Monoclinic K2Y2SeS3 from first principles

This crystal was built from KBiS2 (P-3m1) by replacing Bi by Y, then replacing 25% of the S by Se in an ordered pattern.

How was it computed?
The DFT code relaxed the cell in r2SCAN, with the DFT code's soft PAW datasets, plane waves to 500 eV, Gaussian smearing of 0.02 eV. That geometry also served for the hybrid HSE06. A copy was also relaxed with PBEsol.

Computing times, on virtual CPUs of a shared AMD EPYC server
Method | k-points | One run
r2SCAN | 6×6×6 | 99 s on 1 CPU
PBEsol | 6×6×6 | 64 s on 1 CPU
HSE06 | 4×4×4 | 73 s on 2 CPUs
HISS | 4×4×4 | 78 s on 2 CPUs
One run is the wall time to compute the 8-atom cell from scratch, at fixed geometry with those k-points, plus any analysis of its bands, orbitals and charges, which differs between methods.

The formation energy's elemental references include the S8 molecule.

Where are the atoms?
The crystal is monoclinic, Cm (No. 8), with a = 16.796 Å, b = 4.047 Å, c = 7.008 Å, β = 114.6°. Its sites are Se 2a (0.1447, 0, 0.479); S 2a (0.6531, 0, 0.986), 2a (0.8489, 0, 0.516), 2a (0.3513, 0, 0.017); K 2a (0.0004, 0, 0.993), 2a (0.4971, 0, 0.504); Y 2a (0.2515, 0, 0.248), 2a (0.7530, 0, 0.757).

What is known of its stability?
At 0 K, r2SCAN finds no imaginary vibration at the zone centre. Its r2SCAN energy of mixing from KYS2 and KYSe2 in the P-3m1 structure is +5 meV/atom.

What does the calculation predict?
Band gap (eV): r2SCAN gives 2.64, HSE06 gives 3.18, PBEsol gives 2.07
Formation energy (eV/atom): r2SCAN gives −2.129, PBEsol gives −1.858
Volume per atom (Å³): r2SCAN gives 27.07, PBEsol gives 26.20
Mean static permittivity: r2SCAN gives 11.3, PBEsol gives 12.5
Bulk modulus (GPa): PBEsol gives 43
Harmonic-mean hole mass (m_e): r2SCAN gives 0.59, PBEsol gives 0.52

In r2SCAN the gap is indirect; the valence edge is mainly S p and Se p; the conduction edge is mainly Y d.